Relaxed structures: TeAsCl

In TeAsCl, every Cl atom was replaced by Br or I. Each began in the structure of TeAsCl, and the atoms and the lattice relaxed within its symmetry.

TeAsBr (P63mc), relaxed in rVV10 (our DFT code):
{"group": "P6_3mc", "cell": {"a": 4.022, "c": 12.707}, "sites": [["As", "2b", "1/3", "2/3", 0.9933], ["Br", "2a", 0, 0, 0.1387], ["Te", "2b", "1/3", "2/3", 0.3671]]}

TeAsBr (P63mc), relaxed in LDA (VASP):
{"group": "P6_3mc", "cell": {"a": 3.887, "c": 12.387}, "sites": [["As", "2b", "1/3", "2/3", 0.9953], ["Br", "2a", 0, 0, 0.1372], ["Te", "2b", "1/3", "2/3", 0.3666]]}

TeAsI (P63mc), relaxed in rVV10 (our DFT code):
{"group": "P6_3mc", "cell": {"a": 4.123, "c": 13.434}, "sites": [["As", "2b", "1/3", "2/3", 0.9885], ["I", "2a", 0, 0, 0.1388], ["Te", "2b", "1/3", "2/3", 0.3718]]}

TeAsI (P63mc), relaxed in r2SCAN+D3(BJ) (our DFT code):
{"group": "P6_3mc", "cell": {"a": 4.037, "c": 13.591}, "sites": [["As", "2b", "1/3", "2/3", 0.9896], ["I", "2a", 0, 0, 0.1334], ["Te", "2b", "1/3", "2/3", 0.3761]]}

TeAsI (P63mc), relaxed in LDA (VASP):
{"group": "P6_3mc", "cell": {"a": 3.987, "c": 13.028}, "sites": [["As", "2b", "1/3", "2/3", 0.9902], ["I", "2a", 0, 0, 0.1381], ["Te", "2b", "1/3", "2/3", 0.3708]]}

TeAsBr (P63mc), held on the lattice of TeAsCl, relaxed in HSE06+D3 (VASP):
{"group": "P6_3mc", "cell": {"a": 3.87, "c": 12.385}, "sites": [["As", "2b", "1/3", "2/3", 0.9939], ["Br", "2a", 0, 0, 0.1381], ["Te", "2b", "1/3", "2/3", 0.3671]]}

TeAsBr (P63mc), held on the lattice of TeAsCl, relaxed in rVV10 (our DFT code):
{"group": "P6_3mc", "cell": {"a": 3.973, "c": 12.124}, "sites": [["As", "2b", "1/3", "2/3", 0.9926], ["Br", "2a", 0, 0, 0.1449], ["Te", "2b", "1/3", "2/3", 0.3616]]}

TeAsBr (P63mc), held on the lattice of TeAsCl, relaxed in r2SCAN+D3(BJ) (our DFT code):
{"group": "P6_3mc", "cell": {"a": 3.888, "c": 12.279}, "sites": [["As", "2b", "1/3", "2/3", 0.9936], ["Br", "2a", 0, 0, 0.1401], ["Te", "2b", "1/3", "2/3", 0.3654]]}

TeAsBr (P63mc), held on the lattice of TeAsCl, relaxed in LDA (VASP):
{"group": "P6_3mc", "cell": {"a": 3.842, "c": 11.892}, "sites": [["As", "2b", "1/3", "2/3", 0.9947], ["Br", "2a", 0, 0, 0.1433], ["Te", "2b", "1/3", "2/3", 0.3611]]}
